Relaxed structures: GaAl2As3

In GaAl2As3, one As atom in 12 (next to 1 Al and 3 Ga) was replaced by Si, S or Ge. All runs used one cell of 24 atoms, in which the atoms and the lattice relaxed.

Si substituting for As (next to 1 Al and 3 Ga) in GaAl2As3 (P3m1), 1 in 12, spin-polarized, relaxed in r2SCAN (VASP):
{"group": "P3m1", "cell": {"a": 8.006, "c": 9.868}, "sites": [["Al", "1a", 0, 0, 0.6661], ["Al", "1b", "1/3", "2/3", 0.9979], ["Al", "3d", 0.3342, 0.1671, 0.0005], ["Al", "3d", 0.5004, 0.0008, 0.6662], ["As", "1b", "1/3", "2/3", 0.7487], ["As", "1c", "2/3", "1/3", 0.0856], ["As", "3d", 0.0021, 0.501, 0.4165], ["As", "3d", 0.1672, 0.3344, 0.0827], ["As", "3d", 0.334, 0.167, 0.7516], ["Ga", "1c", "2/3", "1/3", 0.3345], ["Ga", "3d", 0.1625, 0.3249, 0.3316], ["Si", "1a", 0, 0, 0.4202]]}

Si substituting for As (next to 1 Al and 3 Ga) in GaAl2As3 (P3m1), 1 in 12, spin-polarized, relaxed in PBEsol (GPAW):
{"group": "P3m1", "cell": {"a": 8.022, "c": 9.89}, "sites": [["Al", "1a", 0, 0, 0.6666], ["Al", "1b", "1/3", "2/3", 0.9974], ["Al", "3d", 0.3344, 0.1672, 0.0003], ["Al", "3d", 0.5004, 0.0008, 0.6661], ["As", "1b", "1/3", "2/3", 0.7485], ["As", "1c", "2/3", "1/3", 0.0858], ["As", "3d", 0.0025, 0.5013, 0.4166], ["As", "3d", 0.1672, 0.3344, 0.0823], ["As", "3d", 0.3341, 0.167, 0.7517], ["Ga", "1c", "2/3", "1/3", 0.3351], ["Ga", "3d", 0.1623, 0.3247, 0.3315], ["Si", "1a", 0, 0, 0.4214]]}

S substituting for As (next to 1 Al and 3 Ga) in GaAl2As3 (P3m1), 1 in 12, relaxed in r2SCAN (VASP):
{"group": "P3m1", "cell": {"a": 8.043, "c": 9.75}, "sites": [["Al", "1a", 0, 0, 0.6601], ["Al", "1b", "1/3", "2/3", 0.0054], ["Al", "3d", 0.0009, 0.5004, 0.669], ["Al", "3d", 0.332, 0.166, 0.9992], ["As", "1b", "1/3", "2/3", 0.7522], ["As", "1c", "2/3", "1/3", 0.0781], ["As", "3d", 0.1655, 0.3311, 0.084], ["As", "3d", 0.3308, 0.1654, 0.7467], ["As", "3d", 0.5012, 0.0023, 0.4182], ["Ga", "1c", "2/3", "1/3", 0.3298], ["Ga", "3d", 0.17, 0.34, 0.3348], ["S", "1a", 0, 0, 0.419]]}

S substituting for As (next to 1 Al and 3 Ga) in GaAl2As3 (P3m1), 1 in 12, relaxed in PBEsol (GPAW):
{"group": "P3m1", "cell": {"a": 8.053, "c": 9.793}, "sites": [["Al", "1a", 0, 0, 0.6592], ["Al", "1b", "1/3", "2/3", 0.006], ["Al", "3d", 0.0007, 0.5004, 0.67], ["Al", "3d", 0.3316, 0.1658, 0.9983], ["As", "1b", "1/3", "2/3", 0.7537], ["As", "1c", "2/3", "1/3", 0.0766], ["As", "3d", 0.1651, 0.3302, 0.0839], ["As", "3d", 0.3302, 0.1651, 0.7466], ["As", "3d", 0.5023, 0.0045, 0.4197], ["Ga", "1c", "2/3", "1/3", 0.3283], ["Ga", "3d", 0.17, 0.3399, 0.3347], ["S", "1a", 0, 0, 0.4169]]}

Ge substituting for As (next to 1 Al and 3 Ga) in GaAl2As3 (P3m1), 1 in 12, spin-polarized, relaxed in r2SCAN (VASP):
{"group": "P3m1", "cell": {"a": 8.009, "c": 9.898}, "sites": [["Al", "1a", 0, 0, 0.67], ["Al", "1b", "1/3", "2/3", 0.9965], ["Al", "3d", 0.3349, 0.1674, 0.0006], ["Al", "3d", 0.5003, 0.0007, 0.6664], ["As", "1b", "1/3", "2/3", 0.7481], ["As", "1c", "2/3", "1/3", 0.0861], ["As", "3d", 0.0013, 0.5006, 0.4169], ["As", "3d", 0.1674, 0.3347, 0.0817], ["As", "3d", 0.335, 0.1675, 0.7524], ["Ga", "1c", "2/3", "1/3", 0.3338], ["Ga", "3d", 0.1644, 0.3289, 0.3295], ["Ge", "1a", 0, 0, 0.4229]]}

Ge substituting for As (next to 1 Al and 3 Ga) in GaAl2As3 (P3m1), 1 in 12, spin-polarized, relaxed in PBEsol (GPAW):
{"group": "P3m1", "cell": {"a": 8.024, "c": 9.92}, "sites": [["Al", "1a", 0, 0, 0.6704], ["Al", "1b", "1/3", "2/3", 0.996], ["Al", "3d", 0.3351, 0.1676, 0.0004], ["Al", "3d", 0.5003, 0.0006, 0.666], ["As", "1b", "1/3", "2/3", 0.748], ["As", "1c", "2/3", "1/3", 0.0865], ["As", "3d", 0.002, 0.501, 0.4171], ["As", "3d", 0.1674, 0.3348, 0.0814], ["As", "3d", 0.3352, 0.1676, 0.7525], ["Ga", "1c", "2/3", "1/3", 0.3347], ["Ga", "3d", 0.1639, 0.3278, 0.3296], ["Ge", "1a", 0, 0, 0.4234]]}
